Relaxed structures: Ga6Sn

Films of Ga6Sn with (101) faces were cut to different thicknesses. Each has the bulk's composition, and bare surfaces. The in-plane lattice was held at the bulk's, and all atoms relaxed.

Ga6Sn (P4/nbm), relaxed in PBEsol:
{"group": "P4/nbm", "origin": 2, "cell": {"a": 5.766, "c": 8.15}, "sites": [["Ga", "4g", 0.25, 0.25, 0.1562], ["Ga", "8m", 0.0785, 0.5785, 0.3565], ["Sn", "2c", 0.25, 0.75, 0]]}

The (101) surface of Ga6Sn (P4/nbm), 4.7 Å film, relaxed in PBEsol:
14
Lattice="9.9853 0 0 0 5.7642 0 0 0 17.0956" pbc="T T F"
Sn 7.133 2.857 6.989
Ga 8.307 0.051 7.205
Ga 0.446 4.386 7.243
Ga 4.301 1.947 7.431
Ga 5.733 5.492 7.423
Ga 3.3 4.461 7.451
Ga 9.65 2.033 8.532
Ga 1.999 0.849 8.563
Ga 8.349 4.185 9.644
Ga 7.349 0.935 9.665
Ga 5.917 3.154 9.673
Ga 3.343 2.831 9.89
Ga 1.219 4.26 9.852
Sn 4.516 0.025 10.107

The (101) surface of Ga6Sn (P4/nbm), 4.7 Å film, relaxed in r2SCAN:
14
Lattice="9.9481 0 0 0 5.8337 0 0 0 17.0956" pbc="T T F"
Sn 7.096 2.897 7.013
Ga 8.279 0.037 7.237
Ga 0.455 4.449 7.231
Ga 4.214 2.064 7.429
Ga 3.297 4.583 7.4
Ga 5.684 5.733 7.365
Ga 9.637 2.084 8.468
Ga 1.969 0.833 8.628
Ga 7.393 0.852 9.667
Ga 5.922 3.017 9.731
Ga 8.309 4.167 9.695
Ga 3.327 2.88 9.859
Ga 1.203 4.301 9.864
Sn 4.511 0.02 10.082

The (101) surface of Ga6Sn (P4/nbm), 7.1 Å film, relaxed in PBEsol:
21
Lattice="9.9853 0 0 0 5.7642 0 0 0 19.4489" pbc="T T F"
Ga 2.56 4.049 6.812
Ga 3.484 1.573 6.994
Ga 5.075 5.232 7.077
Ga 0.114 4.966 7.308
Sn 6.309 2.614 7.552
Ga 7.669 0.017 7.811
Ga 9.458 2.204 8.175
Ga 1.79 1.074 8.98
Ga 3.788 3.462 9.183
Ga 1.342 4.239 9.619
Sn 4.993 0.59 9.724
Ga 8.644 4.239 9.83
Ga 6.198 3.462 10.266
Ga 8.195 1.074 10.469
Ga 0.527 2.204 11.274
Ga 2.317 0.017 11.638
Sn 3.676 2.614 11.897
Ga 9.872 4.966 12.141
Ga 4.911 5.232 12.372
Ga 6.502 1.573 12.455
Ga 7.426 4.049 12.637

The (101) surface of Ga6Sn (P4/nbm), 7.1 Å film, relaxed in r2SCAN:
21
Lattice="9.9481 0 0 0 5.8337 0 0 0 19.4489" pbc="T T F"
Ga 2.647 4.151 6.91
Ga 3.325 1.455 6.977
Ga 5.273 5.449 7.056
Ga 0.034 4.823 7.301
Sn 5.933 2.698 7.402
Ga 7.812 0.366 7.808
Ga 9.413 2.392 8.309
Ga 1.624 1.066 8.876
Ga 3.631 3.07 9.301
Ga 1.434 4.439 9.648
Sn 4.974 0.351 9.724
Ga 8.514 4.439 9.801
Ga 6.317 3.07 10.148
Ga 8.324 1.066 10.573
Ga 0.535 2.392 11.14
Ga 2.136 0.366 11.641
Sn 4.016 2.698 12.047
Ga 9.915 4.823 12.148
Ga 4.676 5.449 12.393
Ga 6.624 1.455 12.472
Ga 7.301 4.151 12.539

The (101) surface of Ga6Sn (P4/nbm), 9.4 Å film, relaxed in PBEsol:
28
Lattice="9.9853 0 0 0 5.7642 0 0 0 21.8023" pbc="T T F"
Ga 5.616 5.515 6.718
Ga 3.771 1.669 6.903
Ga 3.136 4.386 7.052
Ga 0.259 4.545 7.338
Sn 6.532 2.786 7.659
Ga 7.955 0.05 7.809
Ga 9.671 2.079 8.18
Ga 1.903 0.713 8.565
Ga 3.794 2.908 9.328
Sn 4.923 0.008 9.514
Ga 1.384 3.906 9.714
Ga 8.375 3.998 9.765
Ga 8.016 0.921 10.46
Ga 6.034 2.657 10.619
Ga 2.287 0.225 11.183
Ga 0.306 1.961 11.343
Ga 9.931 4.648 12.038
Ga 6.937 4.74 12.088
Sn 3.398 2.874 12.288
Ga 4.527 5.738 12.475
Ga 6.419 2.169 13.237
Ga 8.636 0.804 13.622
Ga 0.366 2.832 13.994
Sn 1.789 0.096 14.143
Ga 8.062 4.101 14.464
Ga 5.185 4.26 14.75
Ga 4.55 1.213 14.899
Ga 2.706 3.131 15.084

The (101) surface of Ga6Sn (P4/nbm), 9.4 Å film, relaxed in r2SCAN:
28
Lattice="9.9481 0 0 0 5.8337 0 0 0 21.8023" pbc="T T F"
Ga 3.737 1.685 6.95
Ga 3.105 4.367 6.871
Ga 5.619 5.679 6.963
Ga 0.204 4.539 7.327
Sn 6.518 2.935 7.602
Ga 8.038 0.194 7.891
Ga 1.818 0.621 8.392
Ga 9.707 2.2 8.359
Ga 3.991 3.119 9.239
Sn 4.577 0.156 9.63
Ga 1.563 4.037 9.648
Ga 8.263 4.098 9.792
Ga 8.018 0.775 10.626
Ga 6.189 2.55 10.601
Ga 2.101 0.367 11.201
Ga 0.272 2.142 11.176
Ga 0.027 4.652 12.01
Sn 3.713 2.761 12.173
Ga 6.727 4.713 12.155
Ga 4.299 5.632 12.563
Ga 8.531 0.717 13.443
Ga 6.472 2.296 13.41
Ga 0.252 2.723 13.911
Sn 1.772 5.815 14.2
Ga 8.087 4.212 14.475
Ga 2.672 3.072 14.839
Ga 4.553 1.232 14.853
Ga 5.185 4.383 14.931

The (101) surface of Ga6Sn (P4/nbm), 11.8 Å film, relaxed in PBEsol:
35
Lattice="9.9853 0 0 0 5.7642 0 0 0 24.1557" pbc="T T F"
Ga 2.971 4.173 6.883
Ga 3.859 1.604 7.006
Ga 5.456 5.225 7.07
Ga 0.392 4.584 7.365
Sn 6.654 2.449 7.644
Ga 7.959 5.46 7.802
Ga 9.717 1.95 7.901
Ga 2.023 0.858 8.736
Ga 4.341 3.382 9.227
Ga 1.743 3.922 9.583
Sn 4.876 0.463 9.764
Ga 8.793 4.05 9.963
Ga 8.105 1.149 10.099
Ga 0.51 2.002 10.851
Ga 6.387 3.042 10.877
Ga 2.29 0.052 11.335
Ga 6.92 5.455 11.996
Sn 3.329 3.044 12.078
Ga 9.722 5.455 12.16
Ga 4.367 0.052 12.82
Ga 6.147 2.002 13.305
Ga 0.27 3.042 13.278
Ga 8.537 1.149 14.057
Ga 7.85 4.05 14.193
Sn 1.781 0.463 14.392
Ga 4.914 3.922 14.573
Ga 2.316 3.382 14.929
Ga 4.634 0.858 15.42
Ga 6.926 1.95 16.255
Ga 8.683 5.46 16.353
Sn 0.003 2.449 16.512
Ga 6.265 4.584 16.791
Ga 1.201 5.225 17.085
Ga 2.798 1.604 17.15
Ga 3.686 4.173 17.272
